InTaF6 (Fm-3m)

This crystal was derived from TlTaF6 (Fm-3m) by replacing Tl by In.

How was it computed?
The geometry is from r2SCAN (our DFT code, 500 eV cutoff) under symmetry constraints. Single-point runs followed with the hybrid HSE06 (VASP). Values from PBEsol (VASP) follow a separate relaxation.

Computing times, on virtual CPUs of a shared AMD EPYC server
Method | k-points | One run
r2SCAN (our DFT code) | 5×5×5 | not given
PBEsol (VASP) | 5×5×5 | not given
TASK (GPAW) | 5×5×5 | 2.2 min on 2 CPUs
SCAN (GPAW) | 5×5×5 | 3 min on 2 CPUs
TASK (VASP) | 5×5×5 | not given
r2SCAN0 (VASP) | 3×3×3 | not given
HSE06 (VASP) | 3×3×3 | not given
HSE06+BSE (VASP) | 3×3×3 | not given
One run is the wall time to compute the 8-atom cell from scratch, at fixed geometry with those k-points, plus any analysis of its bands, orbitals and charges, which differs between methods. The time of a method with +BSE in its name includes its semilocal bands and screening, but not the run whose gap it borrows.

Where are the atoms?
The crystal is cubic (Fm-3m). Its primitive cell in JSON:
{"lattice_angstrom": [[0.0, 4.6845, 4.6845], [4.6845, 0.0, 4.6845], [4.6845, 4.6845, 0.0]], "species": ["F", "F", "F", "F", "F", "F", "Ta", "In"], "fractional": [[0.7036, 0.2964, 0.2964], [0.2964, 0.7036, 0.7036], [0.2964, 0.7036, 0.2964], [0.7036, 0.2964, 0.7036], [0.2964, 0.2964, 0.7036], [0.7036, 0.7036, 0.2964], [0.5, 0.5, 0.5], [0.0, 0.0, 0.0]]}

What does the calculation predict?
Property | r2SCAN | HSE06 | PBEsol
Band gap (eV) | 4.10 | 4.78 | 3.60
Formation energy (eV/atom) | −3.103 | n/a | −2.888
Volume per atom (Å³) | 25.70 | n/a | 25.07
Mean static permittivity | 9.0 | n/a | 7.9
Bulk modulus (GPa) | n/a | n/a | 16

In r2SCAN the gap is direct; the valence edge is mainly In s; the conduction edge is mainly Ta d. Excitons were added by the Bethe-Salpeter equation (HSE06+BSE, in VASP), on PBEsol bands moved rigidly to the gap of HSE06. In tests, such excitons' binding energies lay up to 35% above those of published calculations. The ions are held still. In a polar crystal their screening weakens the real binding, at times severalfold if it is well under 1 eV. The equation's k-mesh and limited bands can put its refractive index 5% off, or 10% near the absorption edge. HSE06's gap is often 1 to 3 eV too narrow in a wide-gap crystal, and about 1 eV in a thin film, which puts the excitons too low by as much, and an index up to 15% too high. In HSE06+BSE, the lowest direct exciton's binding energy is 1.70 eV and the mean refractive index at 589 nm is 1.73. The binding energy counts from the smallest direct gap, and that exciton is dark or weak.

What is known of its stability?
At 0 K, r2SCAN finds a vibration that is very soft or unstable, though PBEsol in our DFT code finds no imaginary vibration at the zone centre.